Computed properties of CaCuOTe (Pmmm)

This crystal was built from CaCuOS (Pmmm; itself made from CaCuO2 by substitution) by replacing S by Te.

Structure relaxed by PBE in the program GPAW. Also run on that structure: LAK (VASP). Relaxed separately: the machine-learned potential MACE-MPA-0.

Computing times, on virtual CPUs of a shared server
Method | k-points | One run
PBE (GPAW) | 11×9×10 | 2.6 min on 4 CPUs
LAK (VASP) | 11×9×10 | not given
MACE-MPA-0 | n/a | under 1 s on 1 CPU
One run is the wall time to compute the 4-atom cell from scratch, at fixed geometry with those k-points, plus any analysis of its bands, orbitals and charges, which differs between methods.

The cell's proportions changed by 23% as it relaxed. A machine-learned potential finds that this structure, once disturbed, distorts and gains at least 411 meV per atom. The density of states is a broadened average over interpolated bands, and can be 20% or more from the value at the Fermi level itself. The Fermi velocity is from interpolated bands, which at times puts it 10 to 20% too low.

data_CaCuOTe
_symmetry_space_group_name_H-M 'Pmmm'
_symmetry_Int_Tables_number 47
_cell_length_a 3.985
_cell_length_b 4.45
_cell_length_c 5.222
_cell_angle_alpha 90
_cell_angle_beta 90
_cell_angle_gamma 90
loop_
_atom_site_label
_atom_site_fract_x
_atom_site_fract_y
_atom_site_fract_z
O1 0.5 0 0
Te1 0 0 0.5
Ca1 0.5 0.5 0.5
Cu1 0 0 0

Formation energy (eV/atom): PBE gives −0.696, MACE-MPA-0 gives −0.793
Volume per atom (Å³): PBE gives 23.15, MACE-MPA-0 gives 23.12
Density of states at E_F (states/eV per atom): PBE gives 0.45, LAK gives 0.34
Highest phonon at Γ (cm⁻¹): MACE-MPA-0 gives 345
Mean Fermi velocity (10⁵ m/s): PBE gives 3.8, LAK gives 4.7

It has no band gap in PBE, and the states at the Fermi level are mainly O p, Cu d and Te p.

At 0 K, local-orbital PBE+D4 in the program CP2K finds it unstable, with imaginary vibration at the zone centre (down to 148i cm⁻¹).